Relaxed structures: Pd4NiCuSn2

One point defect at a time was put into Pd4NiCuSn2: Sn-on-Pd antisite (site 1 of 3); Sn vacancy; Pd-on-Sn antisite. The perfect cell has 32 atoms. Its lattice was held, and the atoms relaxed.

A neutral Sn-on-Pd antisite (site 1 of 3) in Pd4NiCuSn2 (Pmmm), 32-atom cell, relaxed in r2SCAN:
{"group": "Fmm2", "cell": {"a": 8.058, "b": 15.577, "c": 15.406}, "sites": [["Cu", "8c", 0, 0.1247, 0.6271], ["Cu", "8c", 0, 0.1253, 0.1258], ["Ni", "8b", 0.25, 0.25, 0.1287], ["Ni", "8d", 0.2443, 0, 0.1188], ["Pd", "4a", 0, 0, 0.2391], ["Pd", "4a", 0, 0, 0.5104], ["Pd", "4a", 0, 0, 0.7396], ["Pd", "8b", 0.25, 0.25, 0.3712], ["Pd", "8c", 0, 0.1241, 0.8787], ["Pd", "8c", 0, 0.1257, 0.3728], ["Pd", "8c", 0, 0.2449, 0.0119], ["Pd", "8c", 0, 0.2485, 0.7401], ["Pd", "8d", 0.2477, 0, 0.3778], ["Sn", "4a", 0, 0, 0.0044], ["Sn", "16e", 0.2329, 0.1327, 0.5037], ["Sn", "16e", 0.25, 0.1231, 0.2465]]}

A neutral Sn-on-Pd antisite (site 1 of 3) in Pd4NiCuSn2 (Pmmm), 32-atom cell, relaxed in PBEsol:
{"group": "Fmm2", "cell": {"a": 7.994, "b": 15.495, "c": 15.326}, "sites": [["Cu", "8c", 0, 0.1247, 0.873], ["Cu", "8c", 0, 0.1255, 0.3741], ["Ni", "8b", 0.25, 0.25, 0.3715], ["Ni", "8d", 0.2458, 0, 0.3806], ["Pd", "4a", 0, 0, 0.2606], ["Pd", "4a", 0, 0, 0.7594], ["Pd", "4a", 0, 0, 0.9903], ["Pd", "8b", 0.25, 0.25, 0.1286], ["Pd", "8c", 0, 0.1241, 0.6219], ["Pd", "8c", 0, 0.1257, 0.1273], ["Pd", "8c", 0, 0.2446, 0.4891], ["Pd", "8c", 0, 0.2486, 0.7593], ["Pd", "8d", 0.2473, 0, 0.1223], ["Sn", "4a", 0, 0, 0.4954], ["Sn", "16e", 0.233, 0.1325, 0.9964], ["Sn", "16e", 0.25, 0.1232, 0.2534]]}

A neutral Sn vacancy in Pd4NiCuSn2 (Pmmm), 32-atom cell, relaxed in r2SCAN:
{"group": "Fmm2", "cell": {"a": 8.058, "b": 15.577, "c": 15.406}, "sites": [["Cu", "8b", 0.25, 0.25, 0.2507], ["Cu", "8d", 0.2315, 0, 0.2445], ["Ni", "8c", 0, 0.1258, 0.7497], ["Ni", "8c", 0, 0.1291, 0.25], ["Pd", "8b", 0.25, 0.25, 0.4989], ["Pd", "8c", 0, 0.1219, 0.0032], ["Pd", "8c", 0, 0.1255, 0.4991], ["Pd", "8d", 0.2498, 0, 0.503], ["Pd", "16e", 0.2488, 0.1229, 0.8639], ["Pd", "16e", 0.2495, 0.125, 0.1352], ["Sn", "4a", 0, 0, 0.3717], ["Sn", "4a", 0, 0, 0.6296], ["Sn", "4a", 0, 0, 0.8739], ["Sn", "8c", 0, 0.2483, 0.1275], ["Sn", "8c", 0, 0.2484, 0.8736]]}

A neutral Sn vacancy in Pd4NiCuSn2 (Pmmm), 32-atom cell, relaxed in PBEsol:
{"group": "Fmm2", "cell": {"a": 7.994, "b": 15.495, "c": 15.326}, "sites": [["Cu", "8b", 0.25, 0.25, 0.2495], ["Cu", "8d", 0.2315, 0, 0.7553], ["Ni", "8c", 0, 0.1257, 0.2503], ["Ni", "8c", 0, 0.1277, 0.7506], ["Pd", "8b", 0.25, 0.25, 0.0008], ["Pd", "8c", 0, 0.1218, 0.9968], ["Pd", "8c", 0, 0.1253, 0.5007], ["Pd", "8d", 0.2494, 0, 0.997], ["Pd", "16e", 0.2489, 0.1248, 0.8656], ["Pd", "16e", 0.2491, 0.1232, 0.1353], ["Sn", "4a", 0, 0, 0.1267], ["Sn", "4a", 0, 0, 0.3705], ["Sn", "4a", 0, 0, 0.6277], ["Sn", "8c", 0, 0.2486, 0.1265], ["Sn", "8c", 0, 0.2488, 0.8726]]}

A neutral Pd-on-Sn antisite in Pd4NiCuSn2 (Pmmm), 32-atom cell, relaxed in r2SCAN:
{"group": "Fmm2", "cell": {"a": 8.058, "b": 15.577, "c": 15.406}, "sites": [["Cu", "8b", 0.25, 0.25, 0.2507], ["Cu", "8d", 0.2454, 0, 0.2471], ["Ni", "8c", 0, 0.125, 0.7501], ["Ni", "8c", 0, 0.1287, 0.2493], ["Pd", "4a", 0, 0, 0.136], ["Pd", "8b", 0.25, 0.25, 0.4988], ["Pd", "8c", 0, 0.1237, 0.0013], ["Pd", "8c", 0, 0.1252, 0.4987], ["Pd", "8d", 0.2496, 0, 0.002], ["Pd", "16e", 0.249, 0.126, 0.6351], ["Pd", "16e", 0.2494, 0.1234, 0.8642], ["Sn", "4a", 0, 0, 0.3711], ["Sn", "4a", 0, 0, 0.6277], ["Sn", "4a", 0, 0, 0.8729], ["Sn", "8c", 0, 0.249, 0.8725], ["Sn", "8c", 0, 0.2495, 0.1273]]}

A neutral Pd-on-Sn antisite in Pd4NiCuSn2 (Pmmm), 32-atom cell, relaxed in PBEsol:
{"group": "Fmm2", "cell": {"a": 7.994, "b": 15.495, "c": 15.326}, "sites": [["Cu", "8b", 0.25, 0.25, 0.2495], ["Cu", "8d", 0.2443, 0, 0.7527], ["Ni", "8c", 0, 0.1252, 0.25], ["Ni", "8c", 0, 0.1275, 0.751], ["Pd", "4a", 0, 0, 0.8655], ["Pd", "8b", 0.25, 0.25, 0.0009], ["Pd", "8c", 0, 0.1236, 0.9987], ["Pd", "8c", 0, 0.1251, 0.501], ["Pd", "8d", 0.249, 0, 0.9981], ["Pd", "16e", 0.2495, 0.1237, 0.135], ["Pd", "16e", 0.2499, 0.1256, 0.3657], ["Sn", "4a", 0, 0, 0.1276], ["Sn", "4a", 0, 0, 0.3721], ["Sn", "4a", 0, 0, 0.6282], ["Sn", "8c", 0, 0.2492, 0.1275], ["Sn", "8c", 0, 0.2499, 0.8726]]}
